Computed properties of W6Ni7 (R-3m)

The starting structure is a calculated one from the Open Quantum Materials Database.

Structure relaxed by r2SCAN in our DFT code. Also run on that structure: the hybrid HSE06 (our DFT code). Relaxed separately: PBEsol (our DFT code) and the machine-learned potential SevenNet-0.

Computing times, on virtual CPUs of a shared AMD EPYC server
Method | k-points | One run
r2SCAN (our DFT code) | 8×8×8 | 2.1 min on 1 CPU
r2SCAN (VASP) | 8×8×8 | not given
PBEsol (our DFT code) | 8×8×8 | 85 s on 1 CPU
r2SCAN+rVV10 (our DFT code) | 8×8×8 | 68 s on 1 CPU
HSE06 (our DFT code) | 8×8×8 | 87 s on 16 CPUs
SevenNet-0 | n/a | under 1 s on 1 CPU
One run is the wall time to compute the 13-atom cell from scratch, at fixed geometry with those k-points, plus any analysis of its bands, orbitals and charges, which differs between methods.

The properties listed below are for a state with no moment on Ni. HSE06 tends to make a metal's bands too wide and its moments too large, so a GGA is often nearer to measurement. The density of states is a broadened average over interpolated bands, and can be 20% or more from the value at the Fermi level itself.

Property | r2SCAN | HSE06 | PBEsol | SevenNet-0
Formation energy (eV/atom) | 0.014 | n/a | −0.049 | −0.169
Volume per atom (Å³) | 12.69 | n/a | 12.57 | 13.01
Bulk modulus (GPa) | n/a | n/a | 298 | 289
Density of states within 0.4 eV of E_F (states/eV per atom) | 1.02 | 0.70 | 1.07 | n/a
Shear modulus (GPa) | n/a | n/a | 116 | 80
Debye temperature from elasticity (K) | n/a | n/a | 394 | 331
Highest phonon at Γ (cm⁻¹) | n/a | n/a | 402 | 393

It has no band gap in r2SCAN, and the states at the Fermi level are mainly Ni d and W d. It has none in HSE06 either. The force field EAM disagrees on the bulk modulus, giving 212 GPa.

At 0 K, PBEsol finds no imaginary vibration at the zone centre.

{"space_group": "R-3m (No. 166, hexagonal axes)", "abc_angstrom": [4.72, 4.72, 25.644], "angles": [90, 90, 120], "sites": [["Ni", "3a", 0, 0, 0], ["Ni", "18h", 0.3352, 0.1676, 0.0765], ["W", "6c", 0, 0, 0.1686], ["W", "6c", 0, 0, 0.3471], ["W", "6c", 0, 0, 0.4518]]}